Pb3Ga2O6 (I4/mmm)

This crystal was derived from Sr3Ga2O6 (I4/mmm) by replacing Sr by Pb.

Structure relaxed by HSE06 in our DFT code. Also run on that structure: G0W0@r2SCAN (VASP). Relaxed separately: r2SCAN (our DFT code).

Computing times, on virtual CPUs of a shared AMD EPYC server
Method | k-points | One run
HSE06 (our DFT code) | 6×6×6 | 49 s on 4 CPUs
r2SCAN (our DFT code) | 6×6×6 | 39 s on 1 CPU
mBJ (VASP) | 6×6×6 | not given
TASK (VASP) | 6×6×6 | not given
r2SCANh (VASP) | 4×4×4 | not given
G0W0@r2SCAN (VASP) | 4×4×4 | not given
evGW0@r2SCAN (VASP) | 4×4×4 | not given
One run is the wall time to compute the 11-atom cell from scratch, at fixed geometry with those k-points, plus any analysis of its bands, orbitals and charges, which differs between methods.

A machine-learned potential finds that this structure, once disturbed, distorts and gains at least 81 meV per atom. The G0W0@r2SCAN gap is rough, as its basis and k-mesh aren't fully converged. Spin-orbit coupling is left out of the properties listed below, though the crystal holds Pb.

Property | Method and value
Band gap (eV) | HSE06 gives 2.45, G0W0@r2SCAN gives 2.19, r2SCAN gives 1.91
Formation energy (eV/atom) | HSE06 gives −1.246, r2SCAN gives −1.439
Volume per atom (Å³) | HSE06 gives 14.08, r2SCAN gives 14.09
Harmonic-mean electron mass (m_e) | r2SCAN gives 0.419

The self-consistent evGW0@r2SCAN in the program VASP gives a band gap of 2.16 eV.

At 0 K, HSE06 finds it unstable, with imaginary vibration at the zone centre (down to 98i cm⁻¹).

The crystal is tetragonal (I4/mmm). Its primitive cell in JSON:
{"lattice_angstrom": [[0.0, -3.8548, 0.0], [-3.8548, 0.0, 0.0], [1.9274, -1.9274, -10.422]], "species": ["O", "O", "O", "O", "O", "O", "Ga", "Ga", "Pb", "Pb", "Pb"], "fractional": [[0.3049, 0.6951, 0.3902], [0.6951, 0.3049, 0.6098], [0.5856, 0.9144, 0.8289], [0.4144, 0.0856, 0.1711], [0.0856, 0.4144, 0.8289], [0.9144, 0.5856, 0.1711], [0.3951, 0.6049, 0.2098], [0.6049, 0.3951, 0.7902], [0.0, 0.0, 0.0], [0.184, 0.816, 0.632], [0.816, 0.184, 0.368]]}